Tetragonal BaCaHfSnO6 from first principles

This crystal was derived from SrCaTi2O6 (I-42m; itself made from SrTiO3 by substitution) by replacing Sr by Ba, then replacing Ti by Hf, then replacing 50% of the Hf by Sn in an ordered pattern.

Structure relaxed by PBEsol in the program GPAW. Also run on that structure: the hybrid HSE06+D3(BJ) (our DFT code). Relaxed separately: the machine-learned potential MACE-MPA-0+D3(BJ).

Computing times, on virtual CPUs of a shared Intel Xeon (Granite Rapids) server
Method | k-points | One run
PBEsol (GPAW) | 6×6×6 | not given
r2SCAN+D3(BJ)-ATM (our DFT code) | 6×6×6 | 1.7 min on 1 CPU
HSE06+D3(BJ) (our DFT code) | 3×3×3 | 2 min on 1 CPU
MACE-MPA-0+D3(BJ) | n/a | under 1 s on 1 CPU
One run is the wall time to compute the 10-atom cell from scratch, at fixed geometry with those k-points, plus any analysis of its bands, orbitals and charges, which differs between methods.

The crystal is tetragonal (I-4). Its primitive cell in extended XYZ format, in Å:
10
Lattice="-4.1275 2.8551 -2.8551 -4.1275 -2.8551 2.8551 4.1275 2.8551 2.8551" pbc="T T T"
O -2.233 1.744 1.735
O 2.233 1.735 3.967
O -1.895 1.12 -1.112
O -6.36 1.112 1.12
O -0.004 2.855 0
O -4.124 2.855 0
Ca 0 0 0
Sn -2.064 2.855 0
Hf -2.064 0 2.855
Ba -4.128 0 0

Ca has 8 O at 2.47 to 2.86 Å.

At 0 K, PBE in our DFT code finds it unstable, with imaginary vibration at the zone centre (down to 107i cm⁻¹).

Band gap (eV): PBEsol gives 4.01, HSE06+D3(BJ) gives 5.79
Formation energy (eV/atom): PBEsol gives −2.835, MACE-MPA-0+D3(BJ) gives −3.034
Volume per atom (Å³): PBEsol gives 13.46, MACE-MPA-0+D3(BJ) gives 13.64
Harmonic-mean electron mass (m_e): PBEsol gives 0.394

In PBEsol the gap is direct; the valence edge is mainly O p; the conduction edge is mainly Sn s and O s.